Relaxed structures: Hf3ZrO8

One point defect at a time was put into Hf3ZrO8: O vacancy (site 4 of 6); O vacancy (site 6 of 6). The perfect cell has 24 atoms. Its lattice was held, and the atoms relaxed.

A neutral O vacancy (site 4 of 6) in Hf3ZrO8 (Pmm2), 24-atom cell, relaxed in PBE (VASP):
23
Lattice="-3.5978 0 -5.2413 3.5978 0 -5.2413 0 -7.1931 0" pbc="T T T"
Hf -0.006 -3.597 -10.467
O -0.013 -5.378 -9.46
O -0.013 -1.815 -9.46
Hf -1.799 -5.416 -7.856
Hf -1.799 -1.777 -7.856
O 0.023 -5.465 -6.843
O 0.023 -1.728 -6.843
O -1.799 -3.597 -6.277
O 1.799 -3.597 -6.277
O -1.799 0 -6.268
Zr 0.066 0 -5.273
Zr 3.532 0 -5.273
Hf 0.006 -3.597 -5.226
O 0.013 -5.378 -4.219
O 0.013 -1.815 -4.219
O -1.799 -3.597 -3.68
O 1.799 0 -3.693
O 1.799 -3.597 -3.619
O -1.799 0 -3.49
Hf -1.799 -5.374 -2.632
Hf -1.799 -1.819 -2.632
O -0.023 -5.465 -1.602
O -0.023 -1.728 -1.602

A neutral O vacancy (site 6 of 6) in Hf3ZrO8 (Pmm2), 24-atom cell, relaxed in PBE (VASP):
23
Lattice="-3.5978 0 -5.2413 3.5978 0 -5.2413 0 -7.1931 0" pbc="T T T"
Zr -0.006 0 -10.452
O -0.018 -5.385 -9.462
O -0.018 -1.808 -9.462
Hf -1.799 -5.363 -7.855
Hf -1.799 -1.831 -7.855
O 0.02 -5.29 -6.843
O 0.02 -1.903 -6.843
O -1.799 0 -6.284
O 1.799 0 -6.282
O -1.799 -3.597 -6.245
Hf 0.071 -3.597 -5.292
Hf 3.527 -3.597 -5.292
Zr 0.006 0 -5.21
O 0.018 -5.385 -4.221
O 0.018 -1.808 -4.221
O 1.799 -3.597 -3.704
O -1.799 0 -3.655
O 1.799 0 -3.603
O -1.799 -3.597 -3.529
Hf -1.799 -5.391 -2.625
Hf -1.799 -1.802 -2.625
O -0.02 -5.29 -1.601
O -0.02 -1.903 -1.601
